Relaxed structures from a DFT study of Ce on Ge's site in GeSi (F-43m)

They can include metastable forms and reference structures, such as a clean host or a free molecule. Learned potentials proposed many of the starting structures, and made any amorphous part.

A periodic cell (CeGe63Si64, charge -1, atomic moments summing to 0.9 μB), relaxed in r2SCAN:
128
Lattice="-11.0936 0 11.0936 0 11.0936 11.0936 -11.0936 11.0936 0" pbc="T T T"
Ge -2.687 2.681 0.004
Ge -8.179 8.168 0.017
Ge -5.559 2.772 2.798
Ge -2.767 5.542 2.784
Ge -8.321 5.555 2.78
Ge -5.548 8.315 2.768
Ge -11.091 13.848 2.768
Ge -2.885 0.026 2.894
Si -9.713 9.727 4.132
Si -4.161 4.164 4.175
Si -6.936 6.945 4.168
Si -12.493 12.497 4.182
Ge -8.331 8.339 5.537
Ge -2.765 8.315 5.549
Ge -11.098 11.091 5.547
Ge -8.312 13.843 5.532
Ge -11.076 16.611 5.548
Ge -8.321 2.774 5.557
Ge -11.094 5.543 5.552
Ge -5.547 5.552 5.557
Ge -13.875 13.873 5.579
Si -6.936 4.168 6.944
Si -9.705 6.942 6.929
Si -4.16 6.947 6.943
Si -12.48 9.704 6.937
Si -6.931 9.713 6.93
Si -15.269 12.476 6.946
Si -9.703 12.475 6.932
Si -12.479 15.264 6.948
Ge -8.325 5.556 8.327
Ge -2.77 5.564 8.336
Ge -16.605 8.291 8.322
Ge -11.092 8.317 8.325
Ge -5.545 8.334 8.331
Ge -0.048 8.269 8.277
Ge -13.867 11.091 8.324
Ge -8.317 11.092 8.326
Ge -5.522 13.843 8.324
Ge -16.637 13.878 8.334
Ge -11.094 13.858 8.322
Ge -8.299 16.587 8.315
Ge -8.357 0.101 8.388
Si -9.704 4.154 9.703
Si -12.474 6.924 9.712
Si -6.929 6.938 9.712
Si -15.241 9.696 9.71
Si -9.703 9.704 9.713
Si -4.141 9.721 9.706
Si -12.478 12.477 9.713
Si -6.921 12.474 9.715
Si -9.699 15.232 9.711
Si -15.248 15.265 9.716
Si -18.019 12.531 9.757
Si -12.496 18.044 9.756
Ce -10.506 21.235 10.821
Ge -11.09 5.533 11.1
Ge -13.858 8.31 11.102
Ge -8.316 8.317 11.104
Ge -16.634 11.088 11.088
Ge -11.089 11.089 11.102
Ge -5.536 11.088 11.107
Ge -19.42 13.892 11.141
Ge -13.866 13.862 11.097
Ge -8.312 13.853 11.105
Ge -5.466 16.543 11.106
Ge -16.638 16.643 11.105
Ge -11.088 16.626 11.093
Ge -13.883 19.438 11.149
Si -20.916 12.486 12.37
Si -12.481 4.149 12.49
Si -15.247 6.921 12.484
Si -9.704 6.925 12.486
Si -18.035 9.724 12.482
Si -12.475 9.703 12.49
Si -6.929 9.707 12.491
Si -15.252 12.476 12.485
Si -9.701 12.476 12.495
Si -4.167 12.494 12.5
Si -12.478 15.248 12.486
Si -6.932 15.249 12.495
Si -18.021 15.269 12.49
Si -15.262 18.021 12.492
Si -9.73 18.033 12.49
Si -12.631 20.921 12.572
Ge -19.465 11.153 13.816
Ge -11.152 19.458 13.849
Ge -11.088 8.311 13.875
Ge -13.86 11.091 13.874
Ge -8.312 11.09 13.884
Ge -16.638 13.864 13.869
Ge -11.091 13.861 13.877
Ge -19.417 16.628 13.88
Ge -13.867 16.632 13.871
Ge -16.643 19.405 13.88
Si -18.025 12.459 15.234
Si -20.807 15.226 15.247
Si -12.473 18.021 15.249
Si -12.467 6.923 15.266
Si -15.25 9.702 15.253
Si -9.698 9.698 15.26
Si -12.473 12.475 15.268
Si -6.928 12.469 15.286
Si -15.244 15.24 15.263
Si -9.703 15.256 15.26
Si -18.026 18.016 15.252
Si -15.316 20.79 15.331
Ge -16.633 11.094 16.639
Ge -16.633 16.629 16.644
Ge -19.403 19.397 16.633
Ge -13.858 19.399 16.643
Ge -11.079 11.085 16.653
Ge -13.858 13.858 16.659
Ge -16.695 22.157 16.72
Si -12.5 9.732 18.037
Si -15.23 12.454 18.042
Si -9.735 12.517 18.04
Si -18.008 15.215 18.018
Si -12.463 15.244 18.045
Si -20.774 18 18.026
Si -15.226 18.006 18.03
Si -18.105 20.769 18.128
Ge -13.856 16.613 19.427
Ge -13.814 11.145 19.473
Ge -11.135 13.839 19.461
Si -19.904 19.93 19.901
Si -15.175 15.165 20.819
Si -17.918 17.907 20.785
Si -12.292 12.334 20.96

A periodic cell (CeGe63Si64, charge -1, atomic moments summing to 0.9 μB), relaxed in r2SCAN:
128
Lattice="-11.0936 0 11.0936 0 11.0936 11.0936 -11.0936 11.0936 0" pbc="T T T"
Ge -5.465 5.455 0.01
Ge -8.159 8.165 0.033
Ge -5.562 2.777 2.793
Ge -2.767 5.537 2.776
Ge -8.323 5.554 2.785
Ge -5.541 8.311 2.775
Ge -11.093 13.857 2.778
Ge -2.886 0.038 2.896
Si -9.711 9.719 4.14
Si -4.161 4.162 4.171
Si -6.935 6.94 4.171
Si -12.492 12.498 4.188
Ge -13.859 8.315 5.544
Ge -8.332 8.332 5.544
Ge -11.097 11.092 5.548
Ge -8.313 13.846 5.535
Ge -11.082 16.616 5.542
Ge -8.321 2.77 5.557
Ge -11.096 5.543 5.551
Ge -5.546 5.55 5.558
Ge -13.877 13.878 5.58
Si -6.937 4.162 6.944
Si -9.705 6.931 6.933
Si -4.161 6.943 6.942
Si -12.478 9.702 6.938
Si -6.931 9.707 6.931
Si -15.268 12.473 6.943
Si -9.703 12.473 6.935
Si -12.48 15.266 6.949
Ge -8.33 5.544 8.332
Ge -2.772 5.566 8.339
Ge -16.608 8.306 8.322
Ge -11.092 8.315 8.326
Ge -5.547 8.329 8.333
Ge -0.046 8.29 8.278
Ge -13.865 11.095 8.323
Ge -8.316 11.091 8.326
Ge -5.525 13.849 8.327
Ge -16.64 13.872 8.333
Ge -11.092 13.865 8.321
Ge -8.305 16.605 8.312
Ge -8.355 0.094 8.376
Si -9.709 4.141 9.709
Si -12.475 6.921 9.714
Si -6.934 6.931 9.711
Si -15.236 9.695 9.711
Si -9.702 9.7 9.713
Si -4.146 9.716 9.705
Si -12.476 12.477 9.71
Si -6.922 12.47 9.714
Si -9.695 15.237 9.709
Si -15.251 15.261 9.715
Si -18.024 12.518 9.755
Si -12.492 18.047 9.75
Ce -10.457 21.234 10.856
Ge -11.089 5.534 11.101
Ge -13.859 8.31 11.104
Ge -8.317 8.316 11.105
Ge -16.631 11.086 11.092
Ge -11.09 11.09 11.1
Ge -5.537 11.088 11.107
Ge -2.678 13.759 11.084
Ge -19.419 13.892 11.147
Ge -13.865 13.866 11.096
Ge -8.311 13.858 11.103
Ge -16.637 16.649 11.104
Ge -11.083 16.634 11.093
Ge -13.874 19.456 11.152
Si -20.905 12.49 12.398
Si -12.48 4.139 12.482
Si -15.246 6.914 12.483
Si -9.705 6.923 12.489
Si -18.022 9.715 12.498
Si -12.477 9.7 12.489
Si -6.929 9.704 12.492
Si -15.25 12.476 12.486
Si -9.7 12.475 12.489
Si -4.169 12.494 12.497
Si -12.475 15.25 12.485
Si -18.015 15.272 12.491
Si -6.933 15.253 12.491
Si -15.252 18.024 12.487
Si -9.727 18.036 12.499
Si -12.623 20.952 12.568
Ge -19.465 11.138 13.821
Ge -11.156 19.475 13.847
Ge -11.093 8.312 13.874
Ge -13.862 11.091 13.875
Ge -8.315 11.092 13.88
Ge -16.639 13.868 13.87
Ge -11.09 13.863 13.874
Ge -19.415 16.631 13.883
Ge -13.869 16.634 13.87
Ge -16.637 19.409 13.881
Si -18.029 12.458 15.232
Si -12.472 18.022 15.243
Si -12.472 6.912 15.259
Si -15.249 9.695 15.255
Si -9.704 9.698 15.253
Si -12.475 12.475 15.266
Si -6.927 12.467 15.28
Si -20.806 15.229 15.253
Si -15.246 15.241 15.265
Si -9.703 15.251 15.261
Si -18.026 18.02 15.258
Si -15.312 20.795 15.325
Ge -13.86 8.312 16.637
Ge -8.32 8.316 16.636
Ge -16.639 11.091 16.633
Ge -16.635 16.634 16.648
Ge -11.085 11.086 16.651
Ge -13.861 13.862 16.659
Ge -16.691 22.16 16.708
Si -12.508 9.722 18.027
Si -15.245 12.457 18.031
Si -9.734 12.51 18.042
Si -18.012 15.219 18.023
Si -12.465 15.243 18.045
Si -20.788 18.007 18.024
Si -15.228 18.01 18.031
Si -18.096 20.78 18.114
Ge -13.86 16.616 19.429
Ge -13.835 11.132 19.452
Ge -11.141 13.832 19.465
Si -19.896 19.927 19.917
Si -15.175 15.163 20.824
Si -17.918 17.913 20.782
Si -12.308 12.292 20.925

A periodic cell (CeGe63Si64, charge +1, atomic moments summing to 0.9 μB), relaxed in r2SCAN:
128
Lattice="-11.0936 0 11.0936 0 11.0936 11.0936 -11.0936 11.0936 0" pbc="T T T"
Ge -5.519 5.507 0.015
Ge -5.574 2.791 2.794
Ge -2.78 5.546 2.784
Ge -8.327 5.577 2.785
Ge -5.548 8.319 2.779
Ge -2.896 0.145 2.901
Ge -11.112 8.246 2.891
Si -4.17 4.169 4.171
Si -6.937 6.952 4.175
Si -9.707 9.727 4.178
Si -12.46 12.526 4.205
Ge -8.319 2.795 5.537
Ge -0.011 5.511 5.523
Ge -8.33 13.85 5.547
Ge -5.549 0.006 5.553
Ge -2.791 2.795 5.577
Ge -11.1 5.495 5.604
Ge -5.554 5.554 5.558
Ge -13.876 8.315 5.571
Ge -8.336 8.318 5.565
Ge -2.775 8.321 5.551
Ge -11.112 11.088 5.568
Ge -5.556 11.081 5.557
Si -6.939 4.17 6.942
Si -9.719 6.923 6.949
Si -4.171 6.953 6.94
Si -6.946 9.706 6.949
Si -15.258 12.476 6.946
Si -9.715 12.475 6.944
Si -12.489 9.698 6.954
Si -12.483 15.265 6.956
Ge -8.191 0.137 8.196
Ge -5.533 2.797 8.322
Ge -13.87 5.533 8.336
Ge -8.33 5.543 8.334
Ge -2.78 5.578 8.329
Ge -16.637 8.312 8.332
Ge -11.102 8.311 8.335
Ge -5.562 8.318 8.339
Ge -13.876 11.09 8.331
Ge -8.333 11.09 8.336
Ge -11.109 13.857 8.331
Ge -5.545 13.851 8.333
Ge -8.32 16.602 8.324
Si -9.713 4.149 9.716
Si -12.486 6.922 9.72
Si -6.946 6.925 9.723
Si -15.252 9.697 9.717
Si -9.715 9.698 9.718
Si -4.176 9.728 9.71
Si -17.999 12.524 9.738
Si -12.489 12.471 9.719
Si -6.942 12.475 9.717
Si -9.711 15.231 9.715
Si -15.248 15.268 9.72
Si -12.458 18.036 9.739
Ge -11.102 5.534 11.105
Ge -19.329 8.27 11.087
Ge -13.87 8.312 11.104
Ge -8.333 8.311 11.106
Ge -2.885 8.251 11.113
Ge -16.639 11.089 11.093
Ge -11.1 11.088 11.102
Ge -5.566 11.088 11.114
Ge -19.471 13.826 11.12
Ge -13.878 13.86 11.098
Ge -8.327 13.857 11.113
Ge -16.692 16.591 11.103
Ge -11.103 16.611 11.106
Ce -11.131 21.117 11.155
Si -20.936 12.385 12.373
Si -12.492 4.151 12.495
Si -15.257 6.927 12.488
Si -9.718 6.922 12.489
Si -18.028 9.727 12.5
Si -12.484 9.7 12.487
Si -6.951 9.698 12.492
Si -15.261 12.473 12.49
Si -9.716 12.47 12.493
Si -4.2 12.523 12.464
Si -18.07 15.208 12.492
Si -12.494 15.232 12.497
Si -6.953 15.264 12.489
Si -15.324 17.948 12.518
Si -9.736 18.035 12.462
Si -13.003 20.456 13.007
Ge -19.462 11.126 13.838
Ge -22.175 13.84 13.836
Ge -11.1 8.313 13.873
Ge -5.566 8.316 13.879
Ge -13.868 11.089 13.871
Ge -8.328 11.089 13.879
Ge -16.658 13.849 13.877
Ge -11.096 13.859 13.881
Ge -19.424 16.629 13.873
Ge -13.886 16.603 13.889
Si -20.805 15.222 15.238
Si -12.484 6.929 15.26
Si -15.256 9.709 15.259
Si -9.714 9.699 15.258
Si -18.041 12.458 15.258
Si -12.488 12.474 15.265
Si -6.944 12.474 15.263
Si -15.274 15.223 15.277
Si -9.717 15.266 15.252
Si -12.515 17.945 15.331
Si -18.036 18.011 15.263
Si -15.288 20.786 15.292
Ge -8.327 8.314 16.641
Ge -11.092 11.089 16.643
Ge -13.873 13.85 16.663
Ge -16.649 16.631 16.653
Si -12.498 9.727 18.033
Si -15.257 12.459 18.043
Si -9.735 12.522 18.005
Si -18.024 15.224 18.027
Si -20.782 17.958 17.989
Si -15.258 18.01 18.041
Si -17.993 20.782 17.999
Si -12.488 15.206 18.076
Ge -11.084 8.273 19.335
Ge -13.838 11.127 19.464
Ge -11.117 13.822 19.478
Si -20.363 20.557 20.368
Si -15.233 15.218 20.811
Si -17.984 17.955 20.786
Si -12.368 12.373 20.942
Ge -13.83 13.834 22.178

A periodic cell (CeGe63Si64, atomic moments summing to 1.4 μB), relaxed in r2SCAN:
128
Lattice="-11.0936 0 11.0936 0 11.0936 11.0936 -11.0936 11.0936 0" pbc="T T T"
Ge -2.746 0.177 2.756
Ge -5.562 2.797 2.771
Ge -8.328 5.578 2.777
Ge -11.091 8.202 2.932
Si -4.157 4.168 4.161
Si -6.928 6.95 4.165
Si -9.698 9.731 4.173
Si -12.431 12.549 4.191
Ge -8.297 2.781 5.524
Ge -5.543 5.55 5.55
Ge -8.327 13.866 5.544
Ge -2.766 2.799 5.566
Ge -13.856 8.293 5.578
Ge -8.329 8.31 5.56
Ge -11.103 11.092 5.561
Ge -5.553 11.09 5.555
Si -6.928 4.164 6.934
Si -9.711 6.916 6.946
Si -4.159 6.949 6.934
Si -12.478 9.7 6.949
Si -6.938 9.706 6.944
Si -15.242 12.474 6.919
Si -9.707 12.484 6.938
Si -12.471 15.279 6.95
Ge -8.158 0.083 8.164
Ge -13.856 5.529 8.328
Ge -8.32 5.535 8.33
Ge -2.766 5.577 8.33
Ge -16.636 8.308 8.329
Ge -11.092 8.308 8.33
Ge -5.552 8.313 8.335
Ge -13.868 11.091 8.321
Ge -8.323 11.095 8.329
Ge -16.611 13.878 8.306
Ge -11.1 13.863 8.326
Ge -5.538 13.867 8.329
Ge -8.322 16.628 8.325
Si -9.708 4.144 9.71
Si -12.479 6.924 9.714
Si -6.936 6.919 9.717
Si -15.253 9.706 9.711
Si -9.704 9.701 9.71
Si -4.163 9.733 9.7
Si -17.995 12.51 9.703
Si -12.481 12.473 9.711
Si -6.931 12.485 9.71
Si -9.707 15.246 9.711
Si -15.241 15.262 9.704
Si -12.45 18.051 9.723
Ge -16.633 5.542 11.09
Ge -11.092 5.535 11.099
Ge -2.894 8.223 11.087
Ge -19.403 8.349 11.061
Ge -13.866 8.316 11.095
Ge -8.322 8.309 11.098
Ge -16.641 11.093 11.093
Ge -11.091 11.085 11.096
Ge -5.553 11.091 11.105
Ge -19.467 13.806 11.098
Ge -13.87 13.859 11.091
Ge -8.319 13.864 11.103
Ge -16.696 16.561 11.092
Ge -11.101 16.623 11.103
Ce -11.362 21.121 11.445
Si -20.955 12.402 12.357
Si -4.184 12.544 12.438
Si -12.485 4.157 12.487
Si -15.257 6.938 12.482
Si -9.709 6.927 12.483
Si -18.045 9.734 12.492
Si -12.482 9.706 12.485
Si -6.939 9.7 12.482
Si -15.259 12.482 12.486
Si -9.705 12.475 12.484
Si -18.079 15.191 12.479
Si -12.486 15.235 12.488
Si -6.948 15.28 12.478
Si -15.336 17.929 12.497
Si -9.724 18.048 12.458
Si -13.291 20.115 13.297
Ge -19.467 11.149 13.829
Ge -22.146 13.872 13.842
Ge -13.866 5.551 13.867
Ge -16.644 8.333 13.861
Ge -11.094 8.316 13.869
Ge -5.565 8.298 13.864
Ge -13.866 11.095 13.87
Ge -8.316 11.089 13.87
Ge -16.659 13.847 13.877
Ge -11.088 13.858 13.872
Ge -19.412 16.631 13.863
Ge -13.877 16.6 13.883
Si -6.913 12.47 15.246
Si -20.798 15.26 15.248
Si -9.7 15.254 15.249
Si -15.156 20.766 15.168
Si -12.481 6.937 15.259
Si -15.256 9.713 15.258
Si -9.707 9.706 15.254
Si -18.045 12.461 15.259
Si -12.483 12.483 15.263
Si -15.265 15.224 15.27
Si -18.037 18.013 15.262
Si -12.494 17.906 15.364
Ge -13.859 8.332 16.646
Ge -11.089 11.093 16.642
Ge -22.179 16.642 16.639
Ge -16.645 16.627 16.648
Ge -19.417 19.406 16.639
Ge -16.569 22.168 16.577
Ge -13.873 13.847 16.667
Ge -11.081 16.545 16.718
Si -17.941 20.774 17.947
Si -12.491 9.735 18.043
Si -15.255 12.458 18.05
Si -9.7 12.508 18
Si -18.029 15.24 18.033
Si -20.794 18.016 18.031
Si -15.258 18.006 18.046
Si -12.472 15.175 18.096
Ge -11.062 8.348 19.4
Ge -13.822 11.148 19.469
Ge -11.095 13.787 19.485
Si -20.567 20.847 20.557
Si -15.236 15.246 20.81
Si -18.028 18.012 20.801
Si -12.331 12.354 20.974
Ge -13.82 13.849 22.149

A periodic cell (CeGe26Si27, atomic moments summing to 1.3 μB), relaxed in r2SCAN:
54
Lattice="-8.3202 0 8.3202 0 8.3202 8.3202 -8.3202 8.3202 0" pbc="T T T"
Ge -5.561 2.868 2.795
Ge -2.846 0.199 2.861
Ge -8.324 5.53 2.898
Si -4.175 4.265 4.181
Si -6.94 7.029 4.172
Si -9.688 9.828 4.198
Ge -5.5 0.207 5.515
Ge -8.361 2.769 5.648
Ge -2.785 2.876 5.569
Ge -11.104 5.577 5.575
Ge -5.574 5.62 5.576
Ge -8.352 8.375 5.568
Si -4.168 7.028 6.94
Si -6.937 9.754 6.943
Si -6.945 4.21 6.951
Si -9.722 6.975 6.955
Si -12.472 9.829 6.989
Si -9.698 12.544 6.976
Ge -11.027 2.769 8.318
Ge -2.891 5.53 8.325
Ge -8.333 5.587 8.342
Ge -11.108 8.373 8.328
Ge -8.335 11.116 8.342
Ce -8.323 15.545 8.339
Ge -5.638 2.771 8.368
Ge -13.78 5.526 8.353
Ge -5.562 8.373 8.356
Si -15.468 9.631 9.523
Si -9.723 4.211 9.733
Si -12.507 7.028 9.738
Si -6.945 6.974 9.73
Si -9.733 9.754 9.741
Si -4.19 9.82 9.697
Si -12.558 12.46 9.733
Si -6.969 12.541 9.71
Si -10.272 14.899 10.272
Ge -8.305 2.769 11.035
Ge -13.948 8.447 11.049
Ge -11.099 5.622 11.103
Ge -5.56 5.581 11.117
Ge -8.318 8.372 11.114
Ge -11.123 11.127 11.131
Si -15.265 12.46 12.436
Si -9.734 7.029 12.508
Si -12.497 9.72 12.5
Si -6.981 9.822 12.486
Si -12.497 15.293 12.511
Si -9.723 12.459 12.567
Ge -8.349 5.53 13.785
Ge -13.869 11.127 13.873
Ge -11.047 8.448 13.95
Si -14.71 14.885 14.71
Si -12.43 12.453 15.274
Si -9.52 9.627 15.478

A periodic cell (CeGe63Si64, atomic moments summing to 1.4 μB), relaxed in r2SCAN:
128
Lattice="-11.0936 0 11.0936 0 11.0936 11.0936 -11.0936 11.0936 0" pbc="T T T"
Ge -5.508 5.508 0.002
Ge -2.844 0.144 2.845
Ge -5.562 2.793 2.779
Ge -8.316 5.569 2.779
Ge -11.075 8.263 2.864
Si -4.162 4.176 4.161
Si -6.931 6.957 4.162
Si -9.689 9.751 4.156
Si -12.448 12.54 4.181
Ge -8.315 2.792 5.535
Ge -0.002 5.508 5.509
Ge -5.548 5.559 5.547
Ge -13.865 8.326 5.543
Ge -8.328 8.329 5.547
Ge -2.781 2.793 5.561
Ge -11.092 5.509 5.584
Ge -16.644 11.091 5.553
Ge -11.101 11.1 5.55
Si -6.934 4.176 6.934
Si -9.71 6.938 6.936
Si -4.163 6.957 6.93
Si -12.483 9.712 6.936
Si -6.936 9.72 6.933
Si -15.258 12.485 6.931
Si -9.707 12.49 6.929
Si -12.48 15.269 6.939
Ge -8.26 0.151 8.262
Ge -5.533 2.794 8.316
Ge -13.869 5.552 8.32
Ge -8.324 5.552 8.323
Ge -2.779 5.571 8.315
Ge -16.646 8.327 8.324
Ge -11.095 8.324 8.321
Ge -5.55 8.329 8.326
Ge -13.868 11.101 8.321
Ge -8.323 11.103 8.321
Ge -11.098 13.869 8.318
Ge -8.321 16.638 8.319
Si -9.708 4.161 9.706
Si -12.48 6.938 9.708
Si -6.936 6.937 9.71
Si -15.252 9.712 9.706
Si -9.706 9.714 9.706
Si -4.158 9.75 9.687
Si -18.006 12.543 9.743
Si -12.48 12.487 9.708
Si -6.931 12.49 9.705
Si -9.703 15.249 9.701
Si -15.247 15.27 9.708
Si -12.467 18.026 9.722
Ge -8.368 2.757 11.124
Ge -11.094 5.547 11.094
Ge -5.584 5.51 11.093
Ge -19.321 8.261 11.124
Ge -13.866 8.324 11.094
Ge -8.321 8.324 11.094
Ge -2.863 8.263 11.072
Ge -16.639 11.099 11.089
Ge -11.094 11.095 11.094
Ge -5.551 11.099 11.099
Ge -13.87 13.868 11.091
Ge -8.319 13.868 11.096
Ge -11.095 16.619 11.095
Ce -11.056 21.126 11.073
Si -20.935 12.399 12.337
Si -4.182 12.537 12.447
Si -12.48 4.159 12.48
Si -15.251 6.936 12.478
Si -9.709 6.939 12.479
Si -18.029 9.749 12.504
Si -12.482 9.714 12.483
Si -6.936 9.712 12.483
Si -15.259 12.489 12.482
Si -9.708 12.486 12.48
Si -18.061 15.235 12.484
Si -12.488 15.248 12.486
Si -6.94 15.268 12.479
Si -15.301 17.978 12.483
Si -9.723 18.025 12.468
Si -13.001 20.398 12.997
Ge -11.063 2.75 13.816
Ge -19.456 11.173 13.826
Ge -13.864 5.55 13.864
Ge -8.321 5.554 13.869
Ge -16.637 8.328 13.861
Ge -11.093 8.324 13.867
Ge -5.542 8.326 13.866
Ge -13.867 11.103 13.866
Ge -8.32 11.1 13.869
Ge -16.649 13.868 13.869
Ge -11.091 13.868 13.869
Ge -13.871 16.634 13.87
Si -20.8 15.231 15.22
Si -9.708 15.268 15.248
Si -12.478 6.937 15.25
Si -15.253 9.719 15.253
Si -9.706 9.712 15.253
Si -18.031 12.478 15.251
Si -12.482 12.49 15.257
Si -6.931 12.484 15.258
Si -15.258 15.252 15.258
Si -18.027 18.04 15.257
Si -12.483 17.977 15.302
Si -15.256 20.824 15.257
Ge -13.861 8.328 16.637
Ge -8.324 8.327 16.647
Ge -16.641 11.102 16.64
Ge -11.091 11.098 16.638
Ge -19.412 13.869 16.633
Ge -13.869 13.868 16.649
Ge -16.642 16.646 16.641
Si -12.506 9.75 18.028
Si -15.252 12.477 18.031
Si -9.744 12.54 18.007
Si -18.026 15.254 18.025
Si -20.803 17.98 17.979
Si -15.257 18.04 18.027
Si -18.035 20.824 18.035
Si -12.483 15.232 18.061
Ge -11.125 8.264 19.323
Ge -16.633 13.869 19.412
Ge -13.828 11.172 19.455
Ge -11.126 13.845 19.464
Si -20.226 20.337 20.224
Si -15.219 15.23 20.8
Si -17.979 17.977 20.8
Si -12.339 12.39 20.94
Ge -13.815 13.841 22.158

A periodic cell (CeGe26Si27, atomic moments summing to 1.4 μB), relaxed in r2SCAN:
54
Lattice="-8.3202 0 8.3202 0 8.3202 8.3202 -8.3202 8.3202 0" pbc="T T T"
Ce -8.86 8.119 1.122
Si -4.116 4.162 4.09
Si -6.912 6.952 4.085
Si -9.649 9.68 4.109
Ge -2.726 2.774 5.478
Ge -5.514 5.544 5.466
Ge -8.293 8.286 5.524
Ge -8.25 2.702 5.606
Ge -13.976 8.339 5.745
Si -4.156 6.986 6.839
Si -9.599 12.468 6.834
Si -6.856 4.179 6.904
Si -9.679 6.906 6.917
Si -12.406 9.748 6.918
Si -6.905 9.694 6.903
Ge -2.596 5.683 8.095
Ge -8.275 5.52 8.297
Ge -11.061 8.304 8.294
Ge -5.535 8.291 8.298
Ge -8.304 11.062 8.29
Ge -13.6 11.306 8.296
Si -15.018 9.883 9.524
Si -9.683 4.133 9.667
Si -12.469 6.914 9.657
Si -6.912 6.919 9.703
Si -9.666 9.672 9.692
Si -4.147 9.698 9.667
Si -6.895 12.449 9.652
Si -12.262 12.668 9.834
Si -10.549 14.376 10.418
Ge -11.048 5.552 11.042
Ge -13.834 8.366 11.004
Ge -16.553 11.08 11.023
Ge -8.28 8.303 11.099
Ge -11.026 11.04 11.11
Ge -5.529 11.07 11.074
Ge -8.279 13.722 11.13
Ge -13.862 13.891 11.146
Ge -2.972 8.296 11.26
Si -9.678 6.919 12.471
Si -12.466 9.697 12.462
Si -6.887 9.687 12.495
Si -15.237 12.476 12.483
Si -9.656 12.383 12.572
Si -12.619 15.254 12.696
Ge -11.024 8.37 13.841
Ge -13.837 11.082 13.847
Ge -11.085 13.815 13.888
Ge -16.538 13.929 13.875
Si -9.498 9.546 15.322
Si -12.461 12.44 15.284
Si -15.461 15.418 15.499
Ge -11.007 11.006 16.582
Ge -13.886 13.887 16.58

A periodic cell (CeGe63Si64, charge -1, atomic moments summing to 0.9 μB), relaxed in r2SCAN:
128
Lattice="-11.0936 0 11.0936 0 11.0936 11.0936 -11.0936 11.0936 0" pbc="T T T"
Ge -5.545 2.778 2.776
Ge -11.032 8.326 2.76
Ge -2.953 0.012 2.958
Si -9.696 9.756 4.147
Si -4.16 4.175 4.158
Si -6.939 6.945 4.155
Si -12.474 12.489 4.163
Ge -8.322 2.788 5.541
Ge -2.779 2.781 5.546
Ge -5.55 5.56 5.548
Ge -8.329 8.335 5.536
Ge -5.551 11.101 5.549
Ge -13.897 8.307 5.597
Ge -11.11 11.087 5.56
Ge -8.327 13.863 5.555
Ge -11.1 16.635 5.556
Ge -5.661 0.004 5.66
Si -6.938 4.179 6.935
Si -9.723 6.949 6.917
Si -4.157 6.944 6.937
Si -6.936 9.713 6.935
Si -15.266 12.487 6.936
Si -9.716 12.48 6.941
Si -12.492 15.258 6.944
Si -12.502 9.709 6.954
Ge -11.076 2.84 8.258
Ge -5.547 2.784 8.318
Ge -2.784 5.549 8.333
Ge -8.319 5.585 8.313
Ge -11.103 8.318 8.326
Ge -5.536 8.335 8.327
Ge -13.884 11.099 8.333
Ge -8.329 11.088 8.328
Ge -11.101 13.869 8.327
Ge -5.554 13.862 8.327
Ge -8.333 16.649 8.332
Si -9.695 4.188 9.693
Si -12.49 6.931 9.715
Si -6.921 6.949 9.716
Si -15.273 9.711 9.718
Si -9.717 9.707 9.716
Si -4.147 9.753 9.697
Si -18.034 12.492 9.696
Si -12.49 12.486 9.712
Si -6.942 12.48 9.715
Si -15.269 15.264 9.72
Si -9.717 15.26 9.716
Si -12.458 18.031 9.683
Ge -2.766 8.318 11.039
Ge -8.265 2.835 11.076
Ge -11.098 5.543 11.098
Ge -13.875 8.322 11.098
Ge -8.327 8.318 11.101
Ge -16.662 11.099 11.1
Ge -11.104 11.095 11.103
Ge -5.559 11.087 11.109
Ge -13.879 13.866 11.098
Ge -8.328 13.868 11.101
Ge -11.107 16.642 11.105
Ge -5.556 16.635 11.098
Ge -16.63 16.661 11.119
Ce -11.933 21.945 11.927
Si -20.745 12.476 12.319
Si -12.48 4.139 12.479
Si -15.263 6.934 12.482
Si -9.715 6.932 12.49
Si -18.056 9.707 12.476
Si -12.49 9.71 12.49
Si -6.953 9.707 12.5
Si -15.267 12.483 12.485
Si -9.713 12.486 12.489
Si -4.158 12.486 12.472
Si -12.49 15.245 12.487
Si -18.017 15.287 12.492
Si -6.944 15.258 12.491
Si -9.683 18.033 12.452
Si -15.237 18.057 12.508
Si -13.396 19.879 13.404
Ge -19.414 11.154 13.84
Ge -22.144 13.822 13.811
Ge -13.862 5.547 13.858
Ge -16.65 8.331 13.859
Ge -11.098 8.322 13.875
Ge -5.593 8.304 13.896
Ge -13.876 11.098 13.875
Ge -8.333 11.098 13.882
Ge -16.651 13.87 13.874
Ge -11.1 13.866 13.876
Ge -19.44 16.626 13.885
Ge -13.881 16.61 13.876
Ge -8.335 16.644 13.875
Si -12.521 18.073 15.221
Si -12.484 6.933 15.26
Si -15.263 9.709 15.259
Si -9.718 9.711 15.271
Si -18.03 12.484 15.261
Si -12.486 12.482 15.266
Si -6.938 12.488 15.264
Si -20.828 15.229 15.259
Si -15.269 15.247 15.268
Si -9.727 15.269 15.265
Si -18.07 18.02 15.279
Si -15.395 20.773 15.395
Ge -13.863 8.329 16.645
Ge -11.129 16.672 16.618
Ge -11.101 11.098 16.661
Ge -13.874 13.87 16.652
Ge -16.656 16.639 16.655
Ge -19.436 19.415 16.671
Si -15.262 12.482 18.029
Si -9.696 12.494 18.03
Si -18.044 15.256 18.044
Si -12.492 15.291 18.01
Si -20.826 18.037 18.047
Si -12.48 9.705 18.052
Si -15.28 18.018 18.071
Si -18.139 20.815 18.137
Ge -13.84 11.151 19.413
Ge -13.882 16.624 19.44
Ge -16.672 19.416 19.435
Ge -22.147 19.457 19.461
Ge -19.541 22.179 19.538
Si -12.312 12.473 20.734
Si -15.257 15.226 20.828
Si -18.047 18.037 20.824
Si -21.019 20.95 21.01
Ge -13.804 13.817 22.141
Ge -19.463 19.46 22.14
